Zr2V2WRe (C2/m)

The starting structure is that of ZrVW (Imma), with 1/2 of the W replaced by Re in one ordered arrangement.

We optimised the atoms and lattice with plane-wave PBEsol, keeping the symmetry. For comparison we relaxed it with the machine-learned potential PET-OMAD-S.

Computing times, on virtual CPUs of a shared Intel Xeon (Granite Rapids) server
Method | k-points | One run
PBEsol | 9×9×9 | 3.4 min on 1 CPU
r2SCAN | 9×9×9 | 3 min on 1 CPU
PET-OMAD-S | n/a | under 1 s on 1 CPU
One run is the wall time to compute the 6-atom cell from scratch, at fixed geometry with those k-points, plus any analysis of its bands, orbitals and charges, which differs between methods.

The density of states is a broadened average over interpolated bands, and can be 20% or more from the value at the Fermi level itself. The k-mesh alone can make changes of about 3% in the density of states, so its trend here is hardly resolved.

data_Zr2V2WRe
_symmetry_space_group_name_H-M 'C2/m'
_symmetry_Int_Tables_number 12
_cell_length_a 8.978
_cell_length_b 5.233
_cell_length_c 5.216
_cell_angle_alpha 90
_cell_angle_beta 124.73
_cell_angle_gamma 90
loop_
_atom_site_label
_atom_site_fract_x
_atom_site_fract_y
_atom_site_fract_z
V1 0.25 0.25 0.5
Zr1 0.3749 0 0.1259
W1 0 0 0
Re1 0 0 0.5

Property | PBEsol | PET-OMAD-S
Formation energy (eV/atom) | −0.239 | −0.205
Volume per atom (Å³) | 16.78 | 16.81
Bulk modulus (GPa) | 203 | 178
Density of states at E_F (states/eV per atom) | 0.80 | n/a
Shear modulus (GPa) | 65 | 45
Highest phonon at Γ (cm⁻¹) | 340 | 326

It has no band gap in PBEsol.

At 0 K, PBEsol finds no imaginary vibration at the zone centre.